Tetragonal KBe4Sb3 from first principles

KBe4Sb3 was built from KMg4Sb3 (P4/mmm) by replacing Mg by Be.

We optimised the atoms and lattice with plane-wave r2SCAN in our DFT code, keeping the symmetry. For comparison we relaxed it with the hybrid HSE06 (our DFT code), PBEsol (our DFT code) and the machine-learned potential MACE-MPA-0.

Computing times, on virtual CPUs of a shared AMD EPYC server
Method | k-points | One run
r2SCAN (our DFT code) | 6×6×3 | 20 s on 1 CPU
r2SCAN (VASP) | 6×6×3 | not given
PBEsol (our DFT code) | 6×6×3 | 13 s on 1 CPU
MS0 (VASP) | 6×6×3 | not given
HSE06 (our DFT code) | 6×6×3 | 59 s on 2 CPUs
MACE-MPA-0 | n/a | under 1 s on 1 CPU
One run is the wall time to compute the 8-atom cell from scratch, at fixed geometry with those k-points, plus any analysis of its bands, orbitals and charges, which differs between methods.

A machine-learned potential finds that this structure, once disturbed, distorts and gains at least 20 meV per atom. Spin-orbit coupling is left out of the properties listed below, though the crystal holds Sb.

The crystal is tetragonal, P4/mmm (No. 123), with a = 4.056 Å, c = 10.653 Å. Its sites are Be 4i (0, 1/2, 0.3498); K 1a (0, 0, 0); Sb 1b (0, 0, 1/2), 2h (1/2, 1/2, 0.2185). Be has 4 Sb at 2.46 to 2.58 Å.

At 0 K, PBEsol finds it unstable, with imaginary vibration at the zone centre (down to 91i cm⁻¹).

Property | r2SCAN | HSE06 | PBEsol | MACE-MPA-0
Band gap (eV) | 0.10 | 0.34 | 0.00 | n/a
Formation energy (eV/atom) | 0.001 | 0.008 | 0.075 | 0.070
Volume per atom (Å³) | 21.90 | 21.80 | 21.23 | 21.85
Bulk modulus (GPa) | n/a | 36 | 35 | 41
Harmonic-mean electron mass (m_e) | n/a | 0.148 | n/a | n/a
Harmonic-mean hole mass (m_e) | n/a | 0.17 | n/a | n/a
Shear modulus (GPa) | n/a | 15 | 10 | 14
Debye temperature from elasticity (K) | n/a | 227 | 185 | 219
Highest TO phonon at Γ (cm⁻¹) | n/a | 494 | 453 | 414

The r2SCAN gap is so narrow that the bands may be crossed or inverted.